Relaxed structures: ScHfZr6

In ScHfZr6, one Hf atom in 4 was replaced by Ti, V or Nb. All runs used one cell of 32 atoms, in which the atoms and the lattice relaxed.

ScHfZr6 (Amm2), relaxed in r2SCAN+D3(BJ)-ATM:
{"group": "Amm2", "cell": {"a": 5.105, "b": 6.474, "c": 11.192}, "sites": [["Hf", "2a", 0, 0, 0.4994], ["Sc", "2a", 0, 0, 0.9998], ["Zr", "2b", 0.5, 0, 0.3339], ["Zr", "2b", 0.5, 0, 0.8316], ["Zr", "4d", 0, 0.2489, 0.2502], ["Zr", "4e", 0.5, 0.2471, 0.5827]]}

ScHfZr6 (Amm2), relaxed in HSE06:
{"group": "Amm2", "cell": {"a": 5.108, "b": 6.52, "c": 11.279}, "sites": [["Hf", "2a", 0, 0, 0.4992], ["Sc", "2a", 0, 0, 0.9998], ["Zr", "2b", 0.5, 0, 0.3336], ["Zr", "2b", 0.5, 0, 0.8317], ["Zr", "4d", 0, 0.2488, 0.2502], ["Zr", "4e", 0.5, 0.2475, 0.5829]]}

ScHfZr6 (Amm2), relaxed in HISS:
{"group": "Amm2", "cell": {"a": 5.117, "b": 6.543, "c": 11.318}, "sites": [["Hf", "2a", 0, 0, 0.4991], ["Sc", "2a", 0, 0, 0.9999], ["Zr", "2b", 0.5, 0, 0.3336], ["Zr", "2b", 0.5, 0, 0.832], ["Zr", "4d", 0, 0.2488, 0.2503], ["Zr", "4e", 0.5, 0.2477, 0.5827]]}

Ti substituting for Hf in ScHfZr6 (Amm2), 1 in 4, relaxed in r2SCAN:
{"group": "Cmm2", "cell": {"a": 10.224, "b": 12.978, "c": 11.214}, "sites": [["Hf", "2b", 0, 0.5, 0.5008], ["Hf", "4e", 0, 0.2501, 0.0006], ["Sc", "2a", 0, 0, 0], ["Sc", "2b", 0, 0.5, 0.0002], ["Sc", "4e", 0, 0.2489, 0.5002], ["Ti", "2a", 0, 0, 0.5012], ["Zr", "4c", 0.25, 0.25, 0.167], ["Zr", "4c", 0.25, 0.25, 0.6687], ["Zr", "4d", 0.248, 0, 0.664], ["Zr", "4d", 0.2494, 0.5, 0.168], ["Zr", "4e", 0, 0.1237, 0.2506], ["Zr", "4e", 0, 0.124, 0.7474], ["Zr", "4e", 0, 0.3741, 0.2508], ["Zr", "4e", 0, 0.3757, 0.7495], ["Zr", "8f", 0.248, 0.1222, 0.4183], ["Zr", "8f", 0.2495, 0.1263, 0.9171]]}

Ti substituting for Hf in ScHfZr6 (Amm2), 1 in 4, relaxed in PBEsol:
{"group": "Cmm2", "cell": {"a": 10.13, "b": 12.747, "c": 11.019}, "sites": [["Hf", "2b", 0, 0.5, 0.5006], ["Hf", "4e", 0, 0.25, 0.0003], ["Sc", "2a", 0, 0, 0], ["Sc", "2b", 0, 0.5, 0.0004], ["Sc", "4e", 0, 0.2488, 0.5002], ["Ti", "2a", 0, 0, 0.5008], ["Zr", "4c", 0.25, 0.25, 0.1671], ["Zr", "4c", 0.25, 0.25, 0.6686], ["Zr", "4d", 0.2478, 0, 0.6641], ["Zr", "4d", 0.2496, 0.5, 0.168], ["Zr", "4e", 0, 0.1236, 0.251], ["Zr", "4e", 0, 0.1241, 0.7475], ["Zr", "4e", 0, 0.3741, 0.251], ["Zr", "4e", 0, 0.3756, 0.7498], ["Zr", "8f", 0.2479, 0.1224, 0.4181], ["Zr", "8f", 0.2496, 0.1261, 0.9169]]}

Ti substituting for Hf in ScHfZr6 (Amm2), 1 in 4, relaxed in r2SCAN+D3(BJ)-ATM:
{"group": "Cmm2", "cell": {"a": 10.184, "b": 12.921, "c": 11.166}, "sites": [["Hf", "2b", 0, 0.5, 0.5008], ["Hf", "4e", 0, 0.2501, 0.0005], ["Sc", "2a", 0, 0, 0], ["Sc", "2b", 0, 0.5, 0.0002], ["Sc", "4e", 0, 0.2489, 0.5002], ["Ti", "2a", 0, 0, 0.5011], ["Zr", "4c", 0.25, 0.25, 0.1671], ["Zr", "4c", 0.25, 0.25, 0.6687], ["Zr", "4d", 0.248, 0, 0.6641], ["Zr", "4d", 0.2494, 0.5, 0.168], ["Zr", "4e", 0, 0.1236, 0.2506], ["Zr", "4e", 0, 0.124, 0.7473], ["Zr", "4e", 0, 0.3741, 0.2509], ["Zr", "4e", 0, 0.3757, 0.7496], ["Zr", "8f", 0.2479, 0.1222, 0.4184], ["Zr", "8f", 0.2495, 0.1262, 0.9171]]}

Ti substituting for Hf in ScHfZr6 (Amm2), 1 in 4, relaxed in HSE06:
{"group": "Cmm2", "cell": {"a": 10.189, "b": 13.013, "c": 11.251}, "sites": [["Hf", "2b", 0, 0.5, 0.5011], ["Hf", "4e", 0, 0.2501, 0.0006], ["Sc", "2a", 0, 0, 0], ["Sc", "2b", 0, 0.5, 0.0001], ["Sc", "4e", 0, 0.2488, 0.5001], ["Ti", "2a", 0, 0, 0.5013], ["Zr", "4c", 0.25, 0.25, 0.1674], ["Zr", "4c", 0.25, 0.25, 0.6686], ["Zr", "4d", 0.2478, 0, 0.6641], ["Zr", "4d", 0.2495, 0.5, 0.168], ["Zr", "4e", 0, 0.1237, 0.2508], ["Zr", "4e", 0, 0.1239, 0.7472], ["Zr", "4e", 0, 0.3742, 0.2508], ["Zr", "4e", 0, 0.3759, 0.7494], ["Zr", "8f", 0.248, 0.1222, 0.4184], ["Zr", "8f", 0.2495, 0.126, 0.9168]]}

Ti substituting for Hf in ScHfZr6 (Amm2), 1 in 4, relaxed in HISS:
{"group": "Cmm2", "cell": {"a": 10.205, "b": 13.06, "c": 11.289}, "sites": [["Hf", "2b", 0, 0.5, 0.5011], ["Hf", "4e", 0, 0.2502, 0.0006], ["Sc", "2a", 0, 0, 0.9999], ["Sc", "2b", 0, 0.5, 0], ["Sc", "4e", 0, 0.2489, 0.5], ["Ti", "2a", 0, 0, 0.5012], ["Zr", "4c", 0.25, 0.25, 0.1675], ["Zr", "4c", 0.25, 0.25, 0.6684], ["Zr", "4d", 0.2478, 0, 0.6641], ["Zr", "4d", 0.2495, 0.5, 0.1678], ["Zr", "4e", 0, 0.1237, 0.2507], ["Zr", "4e", 0, 0.124, 0.7471], ["Zr", "4e", 0, 0.3742, 0.2508], ["Zr", "4e", 0, 0.376, 0.7493], ["Zr", "8f", 0.248, 0.1222, 0.4187], ["Zr", "8f", 0.2494, 0.1259, 0.917]]}

V substituting for Hf in ScHfZr6 (Amm2), 1 in 4, relaxed in r2SCAN:
{"group": "Cmm2", "cell": {"a": 10.204, "b": 12.956, "c": 11.178}, "sites": [["Hf", "2b", 0, 0.5, 0.5009], ["Hf", "4e", 0, 0.25, 0.0004], ["Sc", "2a", 0, 0, 0.9993], ["Sc", "2b", 0, 0.5, 0.0001], ["Sc", "4e", 0, 0.2484, 0.4999], ["V", "2a", 0, 0, 0.5012], ["Zr", "4c", 0.25, 0.25, 0.1683], ["Zr", "4c", 0.25, 0.25, 0.6694], ["Zr", "4d", 0.2465, 0, 0.6622], ["Zr", "4d", 0.2491, 0.5, 0.1679], ["Zr", "4e", 0, 0.122, 0.2518], ["Zr", "4e", 0, 0.1236, 0.7443], ["Zr", "4e", 0, 0.3737, 0.2516], ["Zr", "4e", 0, 0.3756, 0.7494], ["Zr", "8f", 0.246, 0.1207, 0.4196], ["Zr", "8f", 0.2491, 0.1261, 0.9169]]}

V substituting for Hf in ScHfZr6 (Amm2), 1 in 4, relaxed in PBEsol:
{"group": "Cmm2", "cell": {"a": 10.112, "b": 12.726, "c": 10.989}, "sites": [["Hf", "2b", 0, 0.5, 0.5009], ["Hf", "4e", 0, 0.2497, 0.0001], ["Sc", "2a", 0, 0, 0.9991], ["Sc", "2b", 0, 0.5, 0.0006], ["Sc", "4e", 0, 0.2478, 0.5001], ["V", "2a", 0, 0, 0.499], ["Zr", "4c", 0.25, 0.25, 0.1684], ["Zr", "4c", 0.25, 0.25, 0.6693], ["Zr", "4d", 0.2461, 0, 0.6625], ["Zr", "4d", 0.2493, 0.5, 0.1678], ["Zr", "4e", 0, 0.122, 0.2523], ["Zr", "4e", 0, 0.124, 0.7448], ["Zr", "4e", 0, 0.3737, 0.2517], ["Zr", "4e", 0, 0.3756, 0.7497], ["Zr", "8f", 0.2462, 0.1212, 0.4192], ["Zr", "8f", 0.2492, 0.1259, 0.9169]]}

V substituting for Hf in ScHfZr6 (Amm2), 1 in 4, relaxed in r2SCAN+D3(BJ)-ATM:
{"group": "Cmm2", "cell": {"a": 10.165, "b": 12.901, "c": 11.131}, "sites": [["Hf", "2b", 0, 0.5, 0.5008], ["Hf", "4e", 0, 0.25, 0.0004], ["Sc", "2a", 0, 0, 0.9993], ["Sc", "2b", 0, 0.5, 0.0001], ["Sc", "4e", 0, 0.2483, 0.4998], ["V", "2a", 0, 0, 0.5008], ["Zr", "4c", 0.25, 0.25, 0.1684], ["Zr", "4c", 0.25, 0.25, 0.6693], ["Zr", "4d", 0.2465, 0, 0.6622], ["Zr", "4d", 0.2491, 0.5, 0.1678], ["Zr", "4e", 0, 0.1219, 0.2518], ["Zr", "4e", 0, 0.1236, 0.7442], ["Zr", "4e", 0, 0.3737, 0.2516], ["Zr", "4e", 0, 0.3756, 0.7494], ["Zr", "8f", 0.246, 0.1208, 0.4197], ["Zr", "8f", 0.2491, 0.126, 0.9169]]}

V substituting for Hf in ScHfZr6 (Amm2), 1 in 4, relaxed in HSE06:
{"group": "Cmm2", "cell": {"a": 10.179, "b": 12.991, "c": 11.204}, "sites": [["Hf", "2b", 0, 0.5, 0.5009], ["Hf", "4e", 0, 0.2498, 0.0003], ["Sc", "2a", 0, 0, 0.9997], ["Sc", "2b", 0, 0.5, 0], ["Sc", "4e", 0, 0.2486, 0.4998], ["V", "2a", 0, 0, 0.502], ["Zr", "4c", 0.25, 0.25, 0.1685], ["Zr", "4c", 0.25, 0.25, 0.6693], ["Zr", "4d", 0.2471, 0, 0.6622], ["Zr", "4d", 0.2496, 0.5, 0.1682], ["Zr", "4e", 0, 0.1223, 0.2526], ["Zr", "4e", 0, 0.123, 0.7439], ["Zr", "4e", 0, 0.374, 0.2513], ["Zr", "4e", 0, 0.3757, 0.7492], ["Zr", "8f", 0.2472, 0.1209, 0.4197], ["Zr", "8f", 0.2492, 0.1259, 0.9165]]}

V substituting for Hf in ScHfZr6 (Amm2), 1 in 4, relaxed in HISS:
{"group": "Cmm2", "cell": {"a": 10.24, "b": 13.015, "c": 11.231}, "sites": [["Hf", "2b", 0, 0.5, 0.502], ["Hf", "4e", 0, 0.2491, 0.0009], ["Sc", "2a", 0, 0, 0.0002], ["Sc", "2b", 0, 0.5, 0.0004], ["Sc", "4e", 0, 0.2469, 0.501], ["V", "2a", 0, 0, 0.5036], ["Zr", "4c", 0.25, 0.25, 0.1679], ["Zr", "4c", 0.25, 0.25, 0.6683], ["Zr", "4d", 0.2489, 0, 0.6619], ["Zr", "4d", 0.2498, 0.5, 0.1677], ["Zr", "4e", 0, 0.1227, 0.2538], ["Zr", "4e", 0, 0.1229, 0.7451], ["Zr", "4e", 0, 0.374, 0.2503], ["Zr", "4e", 0, 0.3753, 0.7492], ["Zr", "8f", 0.2482, 0.3783, 0.4187], ["Zr", "8f", 0.2498, 0.1258, 0.9161]]}

Nb substituting for Hf in ScHfZr6 (Amm2), 1 in 4, relaxed in r2SCAN:
{"group": "Cmm2", "cell": {"a": 10.235, "b": 12.975, "c": 11.201}, "sites": [["Hf", "2b", 0, 0.5, 0.501], ["Hf", "4e", 0, 0.2496, 0.0005], ["Nb", "2a", 0, 0, 0.4997], ["Sc", "2a", 0, 0, 0.9998], ["Sc", "2b", 0, 0.5, 0.0003], ["Sc", "4e", 0, 0.2487, 0.4999], ["Zr", "4c", 0.25, 0.25, 0.1673], ["Zr", "4c", 0.25, 0.25, 0.6689], ["Zr", "4d", 0.2487, 0, 0.664], ["Zr", "4d", 0.2499, 0.5, 0.1683], ["Zr", "4e", 0, 0.1238, 0.2513], ["Zr", "4e", 0, 0.124, 0.747], ["Zr", "4e", 0, 0.3742, 0.2503], ["Zr", "4e", 0, 0.3753, 0.7495], ["Zr", "8f", 0.2488, 0.1221, 0.4185], ["Zr", "8f", 0.2497, 0.1263, 0.9172]]}

Nb substituting for Hf in ScHfZr6 (Amm2), 1 in 4, relaxed in PBEsol:
{"group": "Cmm2", "cell": {"a": 10.14, "b": 12.743, "c": 11.011}, "sites": [["Hf", "2b", 0, 0.5, 0.5009], ["Hf", "4e", 0, 0.2496, 0.0002], ["Nb", "2a", 0, 0, 0.4989], ["Sc", "2a", 0, 0, 0.9997], ["Sc", "2b", 0, 0.5, 0.0005], ["Sc", "4e", 0, 0.2484, 0.5001], ["Zr", "4c", 0.25, 0.25, 0.1673], ["Zr", "4c", 0.25, 0.25, 0.6689], ["Zr", "4d", 0.2486, 0, 0.6641], ["Zr", "4d", 0.2499, 0.5, 0.1682], ["Zr", "4e", 0, 0.1236, 0.2517], ["Zr", "4e", 0, 0.1241, 0.7471], ["Zr", "4e", 0, 0.3742, 0.2505], ["Zr", "4e", 0, 0.3752, 0.7498], ["Zr", "8f", 0.2488, 0.1223, 0.4183], ["Zr", "8f", 0.2497, 0.1261, 0.9171]]}

Nb substituting for Hf in ScHfZr6 (Amm2), 1 in 4, relaxed in r2SCAN+D3(BJ)-ATM:
{"group": "Cmm2", "cell": {"a": 10.196, "b": 12.919, "c": 11.153}, "sites": [["Hf", "2b", 0, 0.5, 0.501], ["Hf", "4e", 0, 0.2496, 0.0004], ["Nb", "2a", 0, 0, 0.4996], ["Sc", "2a", 0, 0, 0.9997], ["Sc", "2b", 0, 0.5, 0.0002], ["Sc", "4e", 0, 0.2487, 0.4998], ["Zr", "4c", 0.25, 0.25, 0.1674], ["Zr", "4c", 0.25, 0.25, 0.6689], ["Zr", "4d", 0.2488, 0, 0.6641], ["Zr", "4d", 0.2499, 0.5, 0.1683], ["Zr", "4e", 0, 0.1238, 0.2513], ["Zr", "4e", 0, 0.124, 0.747], ["Zr", "4e", 0, 0.3742, 0.2503], ["Zr", "4e", 0, 0.3752, 0.7495], ["Zr", "8f", 0.2489, 0.1222, 0.4186], ["Zr", "8f", 0.2497, 0.1262, 0.9172]]}

Nb substituting for Hf in ScHfZr6 (Amm2), 1 in 4, relaxed in HSE06:
{"group": "Cmm2", "cell": {"a": 10.202, "b": 13.009, "c": 11.23}, "sites": [["Hf", "2b", 0, 0.5, 0.501], ["Hf", "4e", 0, 0.2495, 0.0005], ["Nb", "2a", 0, 0, 0.4998], ["Sc", "2a", 0, 0, 0.9998], ["Sc", "2b", 0, 0.5, 0.0002], ["Sc", "4e", 0, 0.2488, 0.4997], ["Zr", "4c", 0.25, 0.25, 0.1677], ["Zr", "4c", 0.25, 0.25, 0.6689], ["Zr", "4d", 0.2485, 0, 0.664], ["Zr", "4d", 0.2499, 0, 0.1683], ["Zr", "4e", 0, 0.1238, 0.747], ["Zr", "4e", 0, 0.124, 0.2514], ["Zr", "4e", 0, 0.3742, 0.2503], ["Zr", "4e", 0, 0.3755, 0.7493], ["Zr", "8f", 0.2488, 0.1221, 0.4187], ["Zr", "8f", 0.2497, 0.126, 0.9169]]}

Nb substituting for Hf in ScHfZr6 (Amm2), 1 in 4, relaxed in HISS:
{"group": "Cmm2", "cell": {"a": 10.235, "b": 13.052, "c": 11.264}, "sites": [["Hf", "2b", 0, 0.5, 0.501], ["Hf", "4e", 0, 0.2496, 0.0004], ["Nb", "2a", 0, 0, 0.4997], ["Sc", "2a", 0, 0, 0.9998], ["Sc", "2b", 0, 0.5, 0], ["Sc", "4e", 0, 0.2489, 0.4995], ["Zr", "4c", 0.25, 0.25, 0.1678], ["Zr", "4c", 0.25, 0.25, 0.6688], ["Zr", "4d", 0.2487, 0, 0.6641], ["Zr", "4d", 0.2498, 0, 0.1682], ["Zr", "4e", 0, 0.1236, 0.7469], ["Zr", "4e", 0, 0.1242, 0.2514], ["Zr", "4e", 0, 0.3744, 0.2501], ["Zr", "4e", 0, 0.3754, 0.7491], ["Zr", "8f", 0.2491, 0.1221, 0.419], ["Zr", "8f", 0.2497, 0.1259, 0.9171]]}
